Computed properties of Ba4MgCd (P4/mmm)

This crystal was derived from Ba4MgIn (P4/mmm) by replacing In by Cd.

r2SCAN: meta-GGA DFT (our DFT code), gave the structure
HSE06: hybrid DFT (our DFT code), relaxed for itself
PBEsol: plane-wave DFT (our DFT code), relaxed for itself

Computing times, on virtual CPUs of a shared AMD EPYC server
Method | k-points | One run
r2SCAN (our DFT code) | 9×9×3 | 53 s on 1 CPU
PBEsol (our DFT code) | 9×9×3 | 36 s on 1 CPU
LAK (VASP) | 9×9×3 | not given
SCAN+rVV10 (VASP) | 9×9×3 | not given
HISS (our DFT code) | 7×7×3 | 38 s on 6 CPUs
HSE06 (our DFT code) | 7×7×3 | 35 s on 6 CPUs
One run is the wall time to compute the 6-atom cell from scratch, at fixed geometry with those k-points, plus any analysis of its bands, orbitals and charges, which differs between methods.

HSE06 tends to make a metal's bands too wide and its moments too large, so a GGA is often nearer to measurement. The density of states is a broadened average over interpolated bands, and can be 20% or more from the value at the Fermi level itself.

The crystal is tetragonal (P4/mmm). Its primitive cell in JSON:
{"lattice_angstrom": [[4.3296, 0.0, 0.0], [0.0, 4.3296, 0.0], [0.0, 0.0, 15.6895]], "species": ["Mg", "Cd", "Ba", "Ba", "Ba", "Ba"], "fractional": [[0.0, 0.0, 0.0], [0.5, 0.5, 0.5], [0.0, 0.0, 0.3734], [0.0, 0.0, 0.6266], [0.5, 0.5, 0.1379], [0.5, 0.5, 0.8621]]}

At 0 K, r2SCAN finds no imaginary vibration at the zone centre.

Formation energy (eV/atom): r2SCAN gives −0.152, HSE06 gives −0.144, PBEsol gives −0.132
Volume per atom (Å³): r2SCAN gives 49.02, HSE06 gives 49.47, PBEsol gives 44.95
Bulk modulus (GPa): HSE06 gives 13, PBEsol gives 14
Density of states at E_F (states/eV per atom): r2SCAN gives 0.99, HSE06 gives 0.99, PBEsol gives 1.09
Shear modulus (GPa): HSE06 gives 9, PBEsol gives 10
Debye temperature from elasticity (K): HSE06 gives 140, PBEsol gives 142

It has no band gap in r2SCAN, and the states at the Fermi level are mainly Ba d and Ba s. It has none in HISS or HSE06 either. Local-orbital WC in the program SIESTA has no result, as it relaxes the parent to another structure. Local-orbital optB88-vdW in the program CP2K has no result, as it failed a test of convergence.